Relaxed structures: Ba2ScPd4Sn3

One point defect at a time was put into Ba2ScPd4Sn3: Sn vacancy (4-fold site); Sc-on-Sn antisite (5-fold site); Pd-on-Sn antisite (5-fold site). The perfect cell has 30 atoms. Its lattice was held, and the atoms relaxed.

Ba2ScPd4Sn3 (P-4m2), relaxed in r2SCAN:
{"group": "P-4m2", "cell": {"a": 4.663, "c": 11.208}, "sites": [["Ba", "2g", 0, 0.5, 0.7408], ["Pd", "1c", 0.5, 0.5, 0.5], ["Pd", "1d", 0, 0, 0.5], ["Pd", "2g", 0, 0.5, 0.134], ["Sc", "1a", 0, 0, 0], ["Sn", "1b", 0.5, 0.5, 0], ["Sn", "2g", 0, 0.5, 0.3805]]}

Ba2ScPd4Sn3 (P-4m2), relaxed in PBEsol:
{"group": "P-4m2", "cell": {"a": 4.616, "c": 11.071}, "sites": [["Ba", "2g", 0, 0.5, 0.7415], ["Pd", "1c", 0.5, 0.5, 0.5], ["Pd", "1d", 0, 0, 0.5], ["Pd", "2g", 0, 0.5, 0.1338], ["Sc", "1a", 0, 0, 0], ["Sn", "1b", 0.5, 0.5, 0], ["Sn", "2g", 0, 0.5, 0.3787]]}

A neutral Sn vacancy (4-fold site) in Ba2ScPd4Sn3 (P-4m2), 30-atom cell, relaxed in r2SCAN:
{"group": "C222", "cell": {"a": 6.595, "b": 19.784, "c": 11.208}, "sites": [["Ba", "4k", 0.25, 0.25, 0.7404], ["Ba", "8l", 0.2494, 0.4175, 0.2579], ["Pd", "2c", 0, 0.5, 0.5], ["Pd", "2d", 0, 0, 0.5], ["Pd", "4h", 0, 0.1672, 0.5], ["Pd", "4h", 0, 0.3321, 0.5], ["Pd", "4k", 0.25, 0.25, 0.1307], ["Pd", "8l", 0.2432, 0.085, 0.864], ["Sc", "2a", 0, 0, 0], ["Sc", "4g", 0, 0.3317, 0], ["Sn", "4g", 0, 0.1656, 0], ["Sn", "4k", 0.25, 0.25, 0.379], ["Sn", "8l", 0.2486, 0.4165, 0.6168]]}

A neutral Sn vacancy (4-fold site) in Ba2ScPd4Sn3 (P-4m2), 30-atom cell, relaxed in PBEsol:
{"group": "C222", "cell": {"a": 6.528, "b": 19.585, "c": 11.071}, "sites": [["Ba", "4k", 0.25, 0.25, 0.7421], ["Ba", "8l", 0.2496, 0.0825, 0.2574], ["Pd", "2c", 0, 0.5, 0.5], ["Pd", "2d", 0, 0, 0.5], ["Pd", "4h", 0, 0.1672, 0.5], ["Pd", "4h", 0, 0.3319, 0.5], ["Pd", "4k", 0.25, 0.25, 0.1303], ["Pd", "8l", 0.2476, 0.0835, 0.8662], ["Sc", "2a", 0, 0, 0], ["Sc", "4g", 0, 0.3323, 0], ["Sn", "4g", 0, 0.1654, 0], ["Sn", "4k", 0.25, 0.25, 0.3766], ["Sn", "8l", 0.2484, 0.4163, 0.6194]]}

A neutral Sc-on-Sn antisite (5-fold site) in Ba2ScPd4Sn3 (P-4m2), 30-atom cell, relaxed in r2SCAN:
30
Lattice="4.6632 4.6632 0 -4.6632 9.3264 0 0 0 11.2082" pbc="T T T"
Sn -2.332 6.995 0.024
Sc 0 9.326 0.025
Pd -2.315 4.642 1.448
Pd -2.349 9.348 1.448
Pd 2.332 4.663 1.598
Ba 0 2.332 2.909
Ba 0.052 6.935 2.881
Ba -0.052 11.718 2.881
Sn -2.248 9.254 4.167
Sn 2.248 9.398 4.167
Sn 2.332 4.663 4.488
Pd -0.158 4.797 5.61
Pd -2.332 6.995 5.623
Pd 2.163 7.142 5.602
Pd -4.505 9.192 5.61
Pd 0 9.326 5.636
Pd -2.163 11.511 5.602
Sc 0 2.332 6.549
Sn -0.067 7.043 7.084
Sn 0.067 11.61 7.084
Ba 2.332 4.663 8.254
Ba -2.316 4.63 8.362
Ba -2.348 9.36 8.362
Pd 0 2.332 9.571
Pd 0.012 6.987 9.791
Pd -0.012 11.666 9.791
Sn 2.292 2.361 11.202
Sc 0.054 4.611 11.18
Sc 4.609 4.716 11.18
Sn 2.371 6.966 11.202

A neutral Sc-on-Sn antisite (5-fold site) in Ba2ScPd4Sn3 (P-4m2), 30-atom cell, relaxed in PBEsol:
30
Lattice="4.6163 4.6163 0 -4.6163 9.2325 0 0 0 11.0713" pbc="T T T"
Sn -2.308 6.924 0.02
Sc 0 9.233 0.028
Pd -2.286 4.592 1.415
Pd -2.33 9.257 1.415
Pd 2.308 4.616 1.598
Ba 0.066 6.854 2.84
Ba -0.066 11.611 2.84
Ba 0 2.308 2.889
Sn -2.212 9.147 4.079
Sn 2.212 9.318 4.079
Sn 2.308 4.616 4.435
Pd -0.177 4.715 5.545
Pd -2.308 6.924 5.549
Pd 2.175 7.091 5.538
Pd -4.44 9.133 5.545
Pd -2.175 11.374 5.538
Pd 0 9.233 5.564
Sc 0 2.308 6.554
Sn -0.054 6.957 6.992
Sn 0.054 11.508 6.992
Ba 2.308 4.616 8.156
Ba 2.312 9.212 8.268
Ba -2.312 9.253 8.268
Pd 0 2.308 9.452
Pd 0.016 6.917 9.668
Pd -0.016 11.548 9.668
Sc 0.056 4.571 11.042
Sc 4.56 4.662 11.042
Sn 2.262 2.344 11.061
Sn 2.354 6.889 11.061

A neutral Pd-on-Sn antisite (5-fold site) in Ba2ScPd4Sn3 (P-4m2), 30-atom cell, relaxed in r2SCAN:
30
Lattice="4.6632 4.6632 0 -4.6632 9.3264 0 0 0 11.2082" pbc="T T T"
Sc -0.045 4.74 0.016
Sn 2.249 7.011 0.024
Sc -4.618 9.249 0.016
Sn -2.249 11.642 0.024
Pd 2.332 4.663 1.492
Pd -2.309 9.29 1.522
Pd 2.309 9.363 1.522
Ba 0 2.332 2.837
Ba -0.013 7.002 2.959
Ba 0.013 11.651 2.959
Sn 2.332 4.663 4.231
Sn -2.284 4.618 4.306
Sn -2.379 9.372 4.306
Pd -0.06 0.191 5.639
Pd 2.155 2.379 5.629
Pd 0.06 4.472 5.639
Pd 2.508 6.947 5.629
Pd -2.332 6.995 5.567
Pd 0 9.326 5.57
Sn 0.053 6.945 6.798
Sn -0.053 11.708 6.798
Pd 0 2.332 7.353
Ba -2.242 4.572 8.191
Ba -2.421 9.418 8.191
Ba 2.332 4.663 8.271
Pd -0.014 6.994 9.59
Pd 0.014 11.659 9.59
Pd 0 2.332 9.982
Sn -2.332 6.995 11.138
Sc 0 9.326 11.128

A neutral Pd-on-Sn antisite (5-fold site) in Ba2ScPd4Sn3 (P-4m2), 30-atom cell, relaxed in PBEsol:
30
Lattice="4.6163 4.6163 0 -4.6163 9.2325 0 0 0 11.0713" pbc="T T T"
Sc -0.04 4.69 0.02
Sn 2.223 6.94 0.029
Sc -4.576 9.158 0.02
Sn -2.223 11.525 0.029
Pd 2.308 4.616 1.48
Pd -2.281 9.193 1.496
Pd 2.281 9.272 1.496
Ba 0 2.308 2.798
Ba -0.012 6.93 2.916
Ba 0.012 11.535 2.916
Sn -2.261 4.575 4.226
Sn 2.308 4.616 4.18
Sn -2.356 9.274 4.226
Pd -2.308 6.924 5.497
Pd 0 9.233 5.496
Pd -0.049 0.218 5.582
Pd 2.108 2.343 5.57
Pd 0.049 4.398 5.582
Pd 2.509 6.889 5.57
Sn 0.06 6.866 6.719
Sn -0.06 11.599 6.719
Pd 0 2.308 7.289
Ba -2.219 4.527 8.093
Ba -2.397 9.322 8.093
Ba 2.308 4.616 8.17
Pd -0.01 6.922 9.468
Pd 0.01 11.543 9.468
Pd 0 2.308 9.871
Sn -2.308 6.924 10.995
Sc 0 9.233 10.983
